Relaxed structures: GaTaO4

Films of GaTaO4 were cut with (010) or (100) faces. Each has the bulk's composition, and bare surfaces. Indices refer to the conventional cell of the ordered crystal (Pna21). The in-plane lattice was held at the bulk's, and all atoms relaxed.

The (100) surface of GaTaO4 (Pna21), 8.4 Å film, relaxed in r2SCAN (VASP):
36
Lattice="9.2715 0 0 0 4.9715 0 0 0 20.222" pbc="T T F"
O 4.56 3.842 6.305
O 7.15 1.251 6.482
O 2.441 0.98 6.607
O 9.263 3.812 6.56
Ga 5.712 0.028 7.127
Ga 3.602 2.484 7.087
Ta 8.122 2.512 7.446
Ta 1.311 4.873 7.615
O 4.87 1.471 8.026
O 6.708 3.637 8.09
O 0.239 1.439 8.168
O 2.295 3.334 8.159
O 7.219 1.201 9.188
O 9.223 3.845 9.179
O 2.269 0.862 9.375
O 4.541 3.91 9.407
Ta 5.802 2.414 9.651
Ga 1.126 2.428 9.835
Ga 8.145 4.914 10.387
Ta 3.469 4.9 10.571
O 4.731 1.424 10.815
O 7.002 3.348 10.847
O 0.048 1.359 11.043
O 2.053 3.687 11.034
O 6.976 0.849 12.063
O 2.564 1.152 12.132
O 9.033 3.924 12.054
O 4.401 3.957 12.196
Ta 7.96 2.388 12.607
Ta 1.149 0.026 12.776
Ga 3.559 2.514 13.095
Ga 5.67 4.97 13.135
O 6.831 3.466 13.615
O 0.009 1.326 13.662
O 2.121 3.737 13.74
O 4.712 1.356 13.917

The (100) surface of GaTaO4 (Pna21), 8.4 Å film, relaxed in PBEsol (VASP):
36
Lattice="9.2799 0 0 0 4.9589 0 0 0 20.222" pbc="T T F"
O 4.552 3.826 6.308
O 7.137 1.248 6.489
O 2.447 0.973 6.623
O 9.26 3.796 6.575
Ga 5.701 0.024 7.134
Ga 3.602 2.477 7.113
Ta 8.114 2.496 7.467
Ta 1.3 4.855 7.62
O 4.873 1.462 8.048
O 6.705 3.638 8.112
O 0.238 1.431 8.168
O 2.288 3.32 8.186
O 7.239 1.225 9.168
O 9.228 3.839 9.177
O 2.265 0.862 9.37
O 4.532 3.888 9.396
Ta 5.808 2.419 9.661
Ga 1.131 2.432 9.842
Ga 8.149 4.912 10.38
Ta 3.472 4.899 10.561
O 4.748 1.408 10.826
O 7.015 3.342 10.852
O 0.052 1.359 11.045
O 2.041 3.704 11.054
O 6.992 0.841 12.036
O 2.574 1.159 12.11
O 9.042 3.911 12.054
O 4.407 3.942 12.174
Ta 7.98 2.376 12.602
Ta 1.166 0.016 12.755
Ga 3.579 2.503 13.088
Ga 5.678 4.956 13.109
O 0.02 1.316 13.647
O 6.833 3.453 13.599
O 2.143 3.727 13.733
O 4.727 1.347 13.914
